Relaxed structures: AgTl2CrCl6

In AgTl2CrCl6, one Tl atom in 8 was replaced by Mg, Cd or In. All runs used one cell of 40 atoms, in which the atoms and the lattice relaxed.

AgTl2CrCl6 (C2/m), spin-polarized, relaxed in r2SCAN+rVV10:
{"group": "C2/m", "cell": {"a": 12.101, "b": 6.954, "c": 7.164, "beta": 125.73}, "sites": [["Ag", "2a", 0, 0, 0], ["Cl", "4i", 0.2354, 0.5, 0.7909], ["Cl", "8j", 0.03, 0.2617, 0.2998], ["Cr", "2d", 0, 0.5, 0.5], ["Tl", "4i", 0.25, 0.5, 0.2526]]}

AgTl2CrCl6 (C2/m), spin-polarized, relaxed in HSE06:
{"group": "C2/m", "cell": {"a": 12.291, "b": 7.11, "c": 7.298, "beta": 125.51}, "sites": [["Ag", "2a", 0, 0, 0], ["Cl", "4i", 0.2317, 0.5, 0.7894], ["Cl", "8j", 0.0322, 0.2658, 0.306], ["Cr", "2d", 0, 0.5, 0.5], ["Tl", "4i", 0.2476, 0, 0.7422]]}

Mg substituting for Tl in AgTl2CrCl6 (C2/m), 1 in 8, spin-polarized, relaxed in r2SCAN:
40
Lattice="-4.2615 -7.0384 6.0385 4.2615 -7.0384 -6.0385 7.8193 7.0384 5.8925" pbc="T T T"
Cl 3.472 -5.329 -3.936
Mg 4.978 -7.038 -3.004
Cr 2.141 -10.526 -2.942
Cr 2.141 -3.551 -2.942
Cl 6.605 -5.439 -1.979
Cl 3.722 -3.323 -1.21
Ag 6.04 -3.542 0.024
Ag 0.049 -7.038 0.117
Cl 2.083 0 1.043
Cl 8.403 -3.278 1.145
Cl 2.457 -7.038 1.151
Tl 2.042 -10.321 1.407
Tl 2.042 -3.756 1.407
Tl 7.86 0 1.687
Cl -0.927 -8.988 1.803
Cl -0.927 -5.089 1.803
Cl 5.04 -1.714 1.834
Cl 5.04 1.714 1.834
Cl 5.211 -5.36 1.962
Cl -0.789 -1.71 2.103
Cr 3.905 -7.038 3.02
Cr 3.885 0 2.989
Cl 8.654 -5.19 3.901
Cl 2.609 -8.71 4.09
Cl 2.609 -5.367 4.09
Cl 2.343 -1.6 4.06
Cl 8.747 -1.898 4.21
Cl 8.747 1.898 4.21
Tl -0.188 -7.038 4.364
Tl 5.904 -3.424 4.448
Tl 5.904 3.424 4.448
Cl -0.54 -3.716 4.829
Cl 5.558 0 4.82
Cl 5.312 -7.038 4.929
Ag 7.709 -7.038 5.603
Ag 1.778 -3.496 6.062
Cl 4.141 -3.761 7.184
Tl 3.728 0 7.418
Cl 0.949 -1.678 8
Cl 4.392 -1.848 9.94

Mg substituting for Tl in AgTl2CrCl6 (C2/m), 1 in 8, spin-polarized, relaxed in PBEsol:
40
Lattice="-4.183 -6.9286 5.9244 4.183 -6.9286 -5.9244 7.7014 6.9286 5.7996" pbc="T T T"
Cl 3.426 -5.239 -3.909
Cr 2.097 -10.371 -2.894
Mg 4.882 -6.929 -2.909
Cr 2.097 -3.487 -2.894
Cl 6.519 -5.343 -1.923
Cl 3.676 -3.262 -1.183
Ag -0.014 -6.929 0.05
Ag 5.935 -3.479 0.032
Cl 8.244 -3.239 1.128
Cl 2.203 0 1.094
Cl 2.347 -6.929 1.168
Tl 2.013 -10.099 1.387
Tl 2.013 -3.758 1.387
Tl 7.778 0 1.623
Cl -0.921 -8.821 1.732
Cl -0.921 -5.036 1.732
Cl 4.997 -1.677 1.848
Cl 4.997 1.677 1.848
Cl 5.101 -5.258 1.893
Cl -0.757 -1.69 2.015
Cr 3.821 0 2.93
Cr 3.839 -6.929 2.98
Cl 8.511 -5.13 3.884
Cl 2.336 -1.586 4.002
Cl 2.581 -8.585 4.069
Cl 2.581 -5.272 4.069
Cl 8.596 -1.856 4.149
Cl 8.596 1.856 4.149
Tl -0.15 -6.929 4.193
Tl 5.82 -3.442 4.38
Tl 5.82 3.442 4.38
Cl -0.507 -3.667 4.741
Cl 5.338 0 4.71
Cl 5.287 -6.929 4.826
Ag 1.752 -3.45 5.956
Cl 4.061 -3.69 7.052
Tl 3.612 0 7.353
Cl 0.918 -1.671 7.817
Cl 4.328 -1.798 9.809
Ag 3.473 0 11.52

Mg substituting for Tl in AgTl2CrCl6 (C2/m), 1 in 8, spin-polarized, relaxed in HSE06:
40
Lattice="-4.3599 -7.1511 6.2388 4.3599 -7.1511 -6.2388 7.7707 7.1511 5.9264" pbc="T T T"
Cl 3.498 -8.883 -3.965
Cl 3.498 -5.419 -3.965
Mg 5.058 -7.151 -3.19
Cr 2.2 -10.681 -3.047
Cr 2.2 -3.621 -3.047
Cl 6.661 -5.548 -2.151
Cl 3.71 -3.351 -1.257
Ag 6.046 -3.59 -0.015
Ag 0.104 -7.151 0.161
Cl 8.468 -3.293 1.027
Cl 1.919 0 0.982
Cl 2.467 -7.151 1.127
Tl 2.088 -10.514 1.455
Tl 2.088 -3.788 1.455
Tl 7.906 0 1.661
Cl -0.908 -9.233 1.924
Cl -0.908 -5.069 1.924
Cl 5.043 -1.731 1.879
Cl 5.043 1.731 1.879
Cl 5.175 -8.833 2.01
Cl 5.175 -5.469 2.01
Cr 3.858 -7.151 3.046
Cr 3.886 0 3.06
Cl 8.647 -5.262 3.711
Cl 2.544 -8.812 4.085
Cl 2.544 -5.49 4.085
Cl 8.72 -1.994 4.136
Cl 2.301 -1.603 4.087
Cl 8.72 1.994 4.136
Tl -0.281 -7.151 4.451
Tl 5.873 -3.438 4.467
Tl 5.873 3.438 4.467
Cl 5.23 -7.151 4.981
Cl -0.649 -3.8 4.982
Cl 5.6 0 5.002
Ag 1.686 -3.561 6.224
Cl 4.108 -3.858 7.266
Tl 3.585 0 7.458
Cl 4.288 -1.889 9.95
Ag 3.298 0 11.673

Cd substituting for Tl in AgTl2CrCl6 (C2/m), 1 in 8, spin-polarized, relaxed in r2SCAN:
40
Lattice="-4.1488 -7.1058 5.7675 4.1488 -7.1058 -5.7675 7.9538 7.1058 5.8733" pbc="T T T"
Cl 3.358 -8.761 -3.609
Cl 3.358 -5.451 -3.609
Cr 2.057 -10.65 -2.75
Cr 2.057 -3.562 -2.75
Cd 4.418 -7.106 -1.78
Cl 6.588 -5.505 -1.651
Cl 3.732 -3.353 -1.101
Ag 6.179 -3.361 -0.024
Ag 11.86 0 0.108
Ag 0.214 -7.106 0.225
Cl 3.071 -7.106 0.438
Cl 2.217 0 1.208
Tl 1.867 -10.787 1.35
Tl 1.867 -3.425 1.35
Cl 8.429 -3.276 1.349
Cl -0.931 -9.043 1.67
Cl -0.931 -5.168 1.67
Cl 5.02 -1.707 1.79
Cl 5.02 1.707 1.79
Cl 5.544 -5.406 1.859
Tl 7.905 0 1.923
Cr 4.165 -7.106 2.727
Cr 3.847 0 2.923
Cl 2.687 -8.76 3.618
Cl 2.687 -5.451 3.618
Cl 2.439 -1.601 4.116
Cl 8.734 -5.275 4.187
Tl -0.146 -7.106 4.301
Tl 5.96 -3.537 4.354
Cl 8.756 -1.961 4.396
Cl 8.756 1.961 4.396
Tl 5.96 3.537 4.354
Cl 5.527 0 4.572
Cl -0.417 -3.753 4.666
Cl 5.351 -7.106 4.788
Ag 2.03 -3.745 5.744
Cl 4.281 -3.83 7.117
Tl 4.069 0 7.375
Cl 1.396 -1.7 7.626
Cl 4.585 -1.831 9.955

Cd substituting for Tl in AgTl2CrCl6 (C2/m), 1 in 8, spin-polarized, relaxed in PBEsol:
40
Lattice="-4.085 -6.9832 5.6871 4.085 -6.9832 -5.6871 7.8073 6.9832 5.774" pbc="T T T"
Cl 3.298 -8.619 -3.542
Cl 3.298 -5.348 -3.542
Cr 2.029 -10.458 -2.71
Cr 2.029 -3.509 -2.71
Cd 4.326 -6.983 -1.7
Cl 6.472 -5.403 -1.64
Cl 3.683 -3.278 -1.078
Ag 6.085 -3.293 -0.04
Ag 11.651 0 0.086
Ag 0.16 -6.983 0.203
Cl 2.986 -6.983 0.491
Cl 2.146 0 1.148
Tl 1.827 -10.612 1.326
Tl 1.827 -3.355 1.326
Cl 8.282 -3.191 1.299
Cl -0.915 -8.887 1.639
Cl -0.915 -5.08 1.639
Cl 4.921 -1.687 1.746
Cl 4.921 1.687 1.746
Cl 5.473 -5.314 1.824
Tl 7.726 0 1.906
Cr 4.108 -6.983 2.685
Cr 3.759 0 2.866
Cl 2.651 -8.62 3.568
Cl 2.651 -5.346 3.568
Cl 2.387 -1.58 4.048
Cl 8.575 -5.169 4.083
Tl -0.122 -6.983 4.222
Tl 5.839 -3.452 4.27
Cl 8.598 -1.924 4.332
Cl 8.598 1.924 4.332
Tl 5.839 3.452 4.27
Cl 5.451 0 4.482
Cl -0.402 -3.705 4.609
Cl 5.255 -6.983 4.738
Ag 2 -3.69 5.647
Cl 4.197 -3.792 6.986
Tl 4.019 0 7.242
Cl 1.388 -1.67 7.511
Cl 4.49 -1.814 9.771

Cd substituting for Tl in AgTl2CrCl6 (C2/m), 1 in 8, spin-polarized, relaxed in HSE06:
40
Lattice="-4.1922 -7.2376 5.7995 4.1922 -7.2376 -5.7995 8.0416 7.2376 5.9093" pbc="T T T"
Cl 3.427 -8.894 -3.627
Cl 3.427 -5.581 -3.627
Cr 2.075 -10.865 -2.766
Cr 2.075 -3.611 -2.766
Cd 4.478 -7.238 -1.864
Cl 6.657 -5.647 -1.713
Cl 3.774 -3.369 -1.117
Ag 6.227 -3.475 -0.014
Ag 0.353 -7.238 0.281
Cl 3.208 -7.238 0.418
Cl 2.322 0 1.206
Tl 1.837 -11.022 1.305
Tl 1.837 -3.453 1.305
Cl 8.516 -3.31 1.372
Cl -0.977 -9.201 1.668
Cl -0.977 -5.274 1.668
Cl 5.634 -5.553 1.929
Cl 5.08 -1.689 1.864
Cl 5.08 1.689 1.864
Tl 8.013 0 2.025
Cr 4.208 -7.238 2.714
Cr 3.883 0 2.94
Cl 2.703 -8.884 3.503
Cl 2.703 -5.592 3.503
Cl 2.465 -1.59 4.086
Tl -0.152 -7.238 4.271
Cl 8.796 -5.395 4.27
Tl 6.077 -3.587 4.412
Tl 6.077 3.587 4.412
Cl 8.87 -2.017 4.455
Cl 8.87 2.017 4.455
Cl 5.481 0 4.62
Cl -0.418 -3.869 4.683
Cl 5.257 -7.238 4.805
Ag 2.035 -3.762 5.785
Ag 7.731 -7.238 5.884
Cl 4.323 -3.927 7.172
Tl 4.156 0 7.501
Cl 1.442 -1.685 7.729
Cl 4.604 -1.842 10.069

In substituting for Tl in AgTl2CrCl6 (C2/m), 1 in 8, spin-polarized, relaxed in r2SCAN:
40
Lattice="-4.2135 -7.0258 5.8571 4.2135 -7.0258 -5.8571 7.9683 7.0258 5.8861" pbc="T T T"
Cl 3.318 -5.186 -4.081
Cr 2.106 -3.513 -2.926
In 4.114 -7.026 -1.54
Cl 3.744 -3.505 -1.226
Ag 0.007 -7.026 0.006
Ag 6.09 -3.515 0.016
Cl 2.363 -7.026 1.231
Cl 2.339 0 1.246
Cl 8.439 -3.503 1.257
Tl 1.993 -10.528 1.499
Tl 1.993 -3.524 1.499
Tl 8.067 0 1.525
Cl -0.9 -8.878 1.757
Cl 5.199 -8.693 1.791
Cl 5.199 -5.358 1.791
Cl -0.9 -5.173 1.757
Cl -0.896 -1.84 1.776
Cl 5.186 -1.666 1.773
Cl 5.186 1.666 1.773
Cr 3.985 -7.026 2.946
Cr -2.107 -3.513 2.931
Cr 3.983 0 2.943
Cl 2.77 -8.69 4.107
Cl 2.77 -5.361 4.107
Cl 8.866 -5.181 4.119
Cl 8.867 -1.852 4.13
Cl 2.776 -1.663 4.112
Cl 2.776 1.663 4.112
Cl 8.867 1.852 4.13
Tl -0.115 -7.026 4.372
Tl 5.982 -3.51 4.385
Tl 5.982 3.51 4.385
Cl -0.47 -3.52 4.631
Cl 5.626 0 4.639
Cl 5.612 -7.026 4.66
Ag 1.876 -3.511 5.873
Cl 4.225 -3.522 7.114
Tl 3.859 0 7.363
Cl 4.653 -1.845 9.976
Ag 3.752 0 11.737

In substituting for Tl in AgTl2CrCl6 (C2/m), 1 in 8, spin-polarized, relaxed in PBEsol:
40
Lattice="-4.155 -6.8858 5.81 4.155 -6.8858 -5.81 7.7883 6.8858 5.789" pbc="T T T"
Cl 3.301 -5.097 -4.018
Cr 2.079 -10.326 -2.902
Cr 2.079 -3.446 -2.902
Cl 6.825 -5.247 -1.782
In 4.04 -6.886 -1.528
Cl 3.66 -3.437 -1.186
Ag 0.005 -6.886 0.008
Ag 5.973 -3.447 -0.009
Cl 2.332 -6.886 1.163
Cl 8.288 -3.427 1.167
Cl 2.304 0 1.179
Tl 1.944 -10.322 1.478
Tl 1.944 -3.449 1.478
Tl 7.902 0 1.483
Cl -0.861 -8.691 1.767
Cl 5.119 -5.241 1.773
Cl -0.861 -5.08 1.767
Cl -0.854 -1.789 1.792
Cl 5.102 -1.644 1.759
Cl 5.102 1.644 1.759
Cr 3.895 -6.886 2.895
Cr 3.889 0 2.894
Cl 2.67 -8.528 4.021
Cl 2.67 -5.243 4.021
Cl 8.647 -5.088 4.009
Cl 8.653 -1.801 4.026
Cl 2.67 -1.639 4.028
Cl 8.653 1.801 4.026
Tl -0.13 -6.886 4.319
Tl 5.85 -3.438 4.306
Tl 5.85 3.438 4.306
Cl 5.464 -6.886 4.626
Cl -0.495 -3.449 4.624
Cl 5.478 0 4.605
Ag 7.783 -6.886 5.782
Ag 1.818 -3.439 5.801
Cl 4.133 -3.459 6.977
Tl 3.753 0 7.272
Cl 0.964 -1.644 7.583
Cl 4.492 -1.798 9.819

In substituting for Tl in AgTl2CrCl6 (C2/m), 1 in 8, spin-polarized, relaxed in r2SCAN+rVV10:
40
Lattice="-4.1909 -6.9518 5.8151 4.1909 -6.9518 -5.8151 7.9036 6.9518 5.8282" pbc="T T T"
Cl 3.315 -5.14 -4.044
Cr 2.095 -3.476 -2.906
In 4.085 -6.952 -1.512
Cl 3.722 -3.444 -1.211
Ag 0.009 -6.952 0.008
Ag 6.047 -3.491 0.008
Cl 2.344 -6.952 1.213
Cl 8.373 -3.442 1.225
Cl 2.315 0 1.216
Tl 1.972 -10.413 1.471
Tl 1.972 -3.49 1.471
Tl 7.994 0 1.499
Cl -0.903 -8.776 1.728
Cl -0.903 -5.128 1.728
Cl 5.145 -1.658 1.738
Cl 5.145 1.658 1.738
Cl 5.17 -5.293 1.778
Cl -0.876 -1.812 1.771
Cr 3.954 -6.952 2.926
Cr -2.096 -3.476 2.909
Cr 3.95 0 2.905
Cl 2.739 -8.608 4.078
Cl 2.739 -5.295 4.078
Cl 8.78 -5.137 4.064
Cl 8.807 -1.824 4.102
Cl 2.749 -1.655 4.074
Cl 2.749 1.655 4.074
Cl 8.807 1.824 4.102
Tl -0.114 -6.952 4.347
Tl 5.938 -3.465 4.357
Tl 5.938 3.465 4.357
Cl 5.562 -6.952 4.641
Cl -0.469 -3.508 4.604
Cl 5.592 0 4.588
Ag 7.898 -6.952 5.821
Ag 1.856 -3.461 5.823
Cl 4.182 -3.51 7.04
Tl 3.825 0 7.273
Cl 0.979 -1.659 7.593
Cl 4.589 -1.815 9.879

In substituting for Tl in AgTl2CrCl6 (C2/m), 1 in 8, spin-polarized, relaxed in HSE06:
40
Lattice="-4.2552 -7.1073 5.9469 4.2552 -7.1073 -5.9469 8.0145 7.1073 5.953" pbc="T T T"
Cl 3.352 -5.228 -4.109
Cr 2.128 -10.659 -2.971
Cr 2.128 -3.556 -2.971
In 4.136 -7.107 -1.578
Cl 3.739 -3.554 -1.244
Ag 0.006 -7.107 0.006
Ag 6.135 -3.557 0.004
Cl 2.409 -7.107 1.239
Cl 8.533 -3.547 1.252
Cl 2.39 0 1.252
Tl 2.01 -10.653 1.533
Tl 2.01 -3.562 1.533
Tl 8.132 0 1.544
Cl -0.902 -9.002 1.825
Cl 5.236 -8.774 1.84
Cl 5.236 -5.44 1.84
Cl -0.902 -5.212 1.825
Cl -0.903 -1.879 1.838
Cl 5.225 -1.665 1.829
Cl 5.225 1.665 1.829
Cr 4.007 -7.107 2.977
Cr 4.005 0 2.978
Cl 2.779 -8.772 4.12
Cl 2.779 -5.443 4.12
Cl 8.921 -5.22 4.124
Cl 8.917 -1.89 4.13
Cl 2.78 -1.663 4.125
Cl 2.78 1.663 4.125
Cl 8.917 1.89 4.13
Tl -0.128 -7.107 4.416
Tl 6.011 -3.551 4.417
Tl 6.011 3.551 4.417
Cl 5.612 -7.107 4.714
Cl -0.516 -3.553 4.703
Cl 5.619 0 4.703
Ag 1.88 -3.55 5.951
Cl 4.278 -3.56 7.199
Tl 3.877 0 7.479
Cl 4.666 -1.888 10.07
Ag 3.757 0 11.892
